Relaxed structures: In3Ga5Te3Se5

Biaxial strain was applied to In3Ga5Te3Se5 in the (0001) plane. Positive strain is tensile. Indices refer to the conventional cell of the ordered crystal (P3m1). The atoms and the rest of the lattice relaxed, so that the only stress is the imposed one.

In3Ga5Te3Se5 (P3m1), -3% biaxial strain in the (0001) plane, relaxed in PBE+D3(BJ) (VASP):
{"group": "P3m1", "cell": {"a": 3.859, "c": 33.524}, "sites": [["Ga", "1a", 0, 0, 0.034], ["Ga", "1a", 0, 0, 0.9613], ["Ga", "1b", "1/3", "2/3", 0.2062], ["Ga", "1b", "1/3", "2/3", 0.2792], ["Ga", "1c", "2/3", "1/3", 0.8014], ["In", "1a", 0, 0, 0.4561], ["In", "1a", 0, 0, 0.5388], ["In", "1c", "2/3", "1/3", 0.7235], ["Se", "1a", 0, 0, 0.1722], ["Se", "1a", 0, 0, 0.3132], ["Se", "1a", 0, 0, 0.8355], ["Se", "1b", "1/3", "2/3", 0.9273], ["Se", "1c", "2/3", "1/3", 0.5803], ["Te", "1a", 0, 0, 0.674], ["Te", "1b", "1/3", "2/3", 0.0752], ["Te", "1c", "2/3", "1/3", 0.4069]]}

In3Ga5Te3Se5 (P3m1), -1.5% biaxial strain in the (0001) plane, relaxed in PBE+D3(BJ) (VASP):
{"group": "P3m1", "cell": {"a": 3.919, "c": 33.232}, "sites": [["Ga", "1a", 0, 0, 0.0342], ["Ga", "1a", 0, 0, 0.9607], ["Ga", "1b", "1/3", "2/3", 0.2058], ["Ga", "1b", "1/3", "2/3", 0.2797], ["Ga", "1c", "2/3", "1/3", 0.802], ["In", "1a", 0, 0, 0.4556], ["In", "1a", 0, 0, 0.5391], ["In", "1c", "2/3", "1/3", 0.7234], ["Se", "1a", 0, 0, 0.1724], ["Se", "1a", 0, 0, 0.313], ["Se", "1a", 0, 0, 0.8356], ["Se", "1b", "1/3", "2/3", 0.9273], ["Se", "1c", "2/3", "1/3", 0.58], ["Te", "1a", 0, 0, 0.6744], ["Te", "1b", "1/3", "2/3", 0.0749], ["Te", "1c", "2/3", "1/3", 0.4069]]}

In3Ga5Te3Se5 (P3m1), +1.5% biaxial strain in the (0001) plane, relaxed in PBE+D3(BJ) (VASP):
{"group": "P3m1", "cell": {"a": 4.038, "c": 32.531}, "sites": [["Ga", "1a", 0, 0, 0.0346], ["Ga", "1a", 0, 0, 0.9592], ["Ga", "1b", "1/3", "2/3", 0.2051], ["Ga", "1b", "1/3", "2/3", 0.2807], ["Ga", "1c", "2/3", "1/3", 0.8033], ["In", "1a", 0, 0, 0.4545], ["In", "1a", 0, 0, 0.54], ["In", "1c", "2/3", "1/3", 0.7228], ["Se", "1a", 0, 0, 0.1728], ["Se", "1a", 0, 0, 0.3129], ["Se", "1a", 0, 0, 0.8359], ["Se", "1b", "1/3", "2/3", 0.927], ["Se", "1c", "2/3", "1/3", 0.5797], ["Te", "1a", 0, 0, 0.6752], ["Te", "1b", "1/3", "2/3", 0.0743], ["Te", "1c", "2/3", "1/3", 0.4068]]}

In3Ga5Te3Se5 (P3m1), +3% biaxial strain in the (0001) plane, relaxed in PBE+D3(BJ) (VASP):
{"group": "P3m1", "cell": {"a": 4.098, "c": 32.191}, "sites": [["Ga", "1a", 0, 0, 0.0347], ["Ga", "1a", 0, 0, 0.9584], ["Ga", "1b", "1/3", "2/3", 0.2042], ["Ga", "1b", "1/3", "2/3", 0.2809], ["Ga", "1c", "2/3", "1/3", 0.8045], ["In", "1a", 0, 0, 0.454], ["In", "1a", 0, 0, 0.5405], ["In", "1c", "2/3", "1/3", 0.723], ["Se", "1a", 0, 0, 0.1727], ["Se", "1a", 0, 0, 0.3125], ["Se", "1a", 0, 0, 0.8366], ["Se", "1b", "1/3", "2/3", 0.9268], ["Se", "1c", "2/3", "1/3", 0.5795], ["Te", "1a", 0, 0, 0.676], ["Te", "1b", "1/3", "2/3", 0.074], ["Te", "1c", "2/3", "1/3", 0.4068]]}

In3Ga5Te3Se5 (P3m1), +3% biaxial strain in the (0001) plane, other dimensions held, relaxed in PBE+D3(BJ) (VASP):
{"group": "P3m1", "cell": {"a": 4.098, "c": 32.922}, "sites": [["Ga", "1a", 0, 0, 0.0342], ["Ga", "1a", 0, 0, 0.9593], ["Ga", "1b", "1/3", "2/3", 0.2053], ["Ga", "1b", "1/3", "2/3", 0.2805], ["Ga", "1c", "2/3", "1/3", 0.8032], ["In", "1a", 0, 0, 0.4548], ["In", "1a", 0, 0, 0.5397], ["In", "1c", "2/3", "1/3", 0.7232], ["Se", "1a", 0, 0, 0.1741], ["Se", "1a", 0, 0, 0.3116], ["Se", "1a", 0, 0, 0.8348], ["Se", "1b", "1/3", "2/3", 0.9281], ["Se", "1c", "2/3", "1/3", 0.5781], ["Te", "1a", 0, 0, 0.6769], ["Te", "1b", "1/3", "2/3", 0.0728], ["Te", "1c", "2/3", "1/3", 0.4084]]}
